Relaxed structures: CsIO3

In CsIO3, every Cs atom was replaced by K or Rb. Each began in the structure of CsIO3, and the atoms and the lattice relaxed within its symmetry.

CsIO3 (Pmn21), relaxed in PBE0-1/3+SOC (our DFT code):
{"group": "Pmn2_1", "cell": {"a": 6.676, "b": 4.696, "c": 6.673}, "sites": [["Cs", "2a", 0, 0.0048, 0.9958], ["I", "2a", 0, 0.5216, 0.481], ["O", "2a", 0, 0.8996, 0.5168], ["O", "4b", 0.2063, 0.4855, 0.3114]]}

CsIO3 (Pmn21), relaxed in PBEsol+D3(BJ) (SIESTA):
{"group": "Pmn2_1", "cell": {"a": 6.399, "b": 4.483, "c": 6.415}, "sites": [["Cs", "2a", 0, 0.0025, 0.007], ["I", "2a", 0, 0.522, 0.4863], ["O", "2a", 0, 0.9413, 0.5261], ["O", "4b", 0.2269, 0.4897, 0.2984]]}

KIO3 (Pmn21), unstable to distortion according to a learned potential, relaxed in HSE06 (our DFT code):
{"group": "Pmn2_1", "cell": {"a": 6.252, "b": 4.484, "c": 6.529}, "sites": [["I", "2a", 0, 0.5224, 0.4889], ["K", "2a", 0, 0.0012, 0.9714], ["O", "2a", 0, 0.9208, 0.5295], ["O", "4b", 0.2219, 0.4951, 0.3133]]}

KIO3 (Pmn21), unstable to distortion according to a learned potential, relaxed in PBEsol (our DFT code):
{"group": "Pmn2_1", "cell": {"a": 6.172, "b": 4.387, "c": 6.326}, "sites": [["I", "2a", 0, 0.5219, 0.4912], ["K", "2a", 0, 0.0003, 0.9871], ["O", "2a", 0, 0.9374, 0.5298], ["O", "4b", 0.2269, 0.4973, 0.3042]]}

KIO3 (Pmn21), unstable to distortion according to a learned potential, relaxed in PBE0-1/3+SOC (our DFT code):
{"group": "Pmn2_1", "cell": {"a": 6.255, "b": 4.463, "c": 6.449}, "sites": [["I", "2a", 0, 0.5179, 0.4897], ["K", "2a", 0, 0.006, 0.9754], ["O", "2a", 0, 0.917, 0.5264], ["O", "4b", 0.2202, 0.4877, 0.3125]]}

RbIO3 (Pmn21), relaxed in PBE0-1/3+SOC (our DFT code):
{"group": "Pmn2_1", "cell": {"a": 6.443, "b": 4.543, "c": 6.466}, "sites": [["I", "2a", 0, 0.5186, 0.4856], ["O", "2a", 0, 0.9106, 0.5195], ["O", "4b", 0.2132, 0.4841, 0.309], ["Rb", "2a", 0, 0.0064, 0.9933]]}

RbIO3 (Pmn21), relaxed in PBEsol+D3(BJ) (SIESTA):
{"group": "Pmn2_1", "cell": {"a": 6.189, "b": 4.362, "c": 6.27}, "sites": [["I", "2a", 0, 0.5207, 0.4906], ["O", "2a", 0, 0.954, 0.5304], ["O", "4b", 0.234, 0.496, 0.2953], ["Rb", "2a", 0, 0.0008, 0.0048]]}

RbIO3 (Pmn21), held on the lattice of CsIO3, relaxed in HSE06 (our DFT code):
{"group": "Pmn2_1", "cell": {"a": 6.706, "b": 4.72, "c": 6.733}, "sites": [["I", "2a", 0, 0.5295, 0.4815], ["O", "2a", 0, 0.9053, 0.528], ["O", "4b", 0.2075, 0.5008, 0.313], ["Rb", "2a", 0, 0.0012, 0.981]]}

RbIO3 (Pmn21), held on the lattice of CsIO3, relaxed in PBEsol (our DFT code):
{"group": "Pmn2_1", "cell": {"a": 6.536, "b": 4.593, "c": 6.549}, "sites": [["I", "2a", 0, 0.5266, 0.4844], ["O", "2a", 0, 0.9208, 0.5268], ["O", "4b", 0.2152, 0.4965, 0.3068], ["Rb", "2a", 0, 0.0027, 0.9916]]}

RbIO3 (Pmn21), held on the lattice of CsIO3, relaxed in r2SCAN (our DFT code):
{"group": "Pmn2_1", "cell": {"a": 6.643, "b": 4.677, "c": 6.634}, "sites": [["I", "2a", 0, 0.5255, 0.4828], ["O", "2a", 0, 0.9095, 0.5235], ["O", "4b", 0.2102, 0.4932, 0.3095], ["Rb", "2a", 0, 0.0043, 0.9911]]}

RbIO3 (Pmn21), held on the lattice of CsIO3, relaxed in PBE0-1/3+SOC (our DFT code):
{"group": "Pmn2_1", "cell": {"a": 6.676, "b": 4.696, "c": 6.675}, "sites": [["I", "2a", 0, 0.5258, 0.4824], ["O", "2a", 0, 0.9026, 0.5251], ["O", "4b", 0.207, 0.4947, 0.3129], ["Rb", "2a", 0, 0.0052, 0.9831]]}
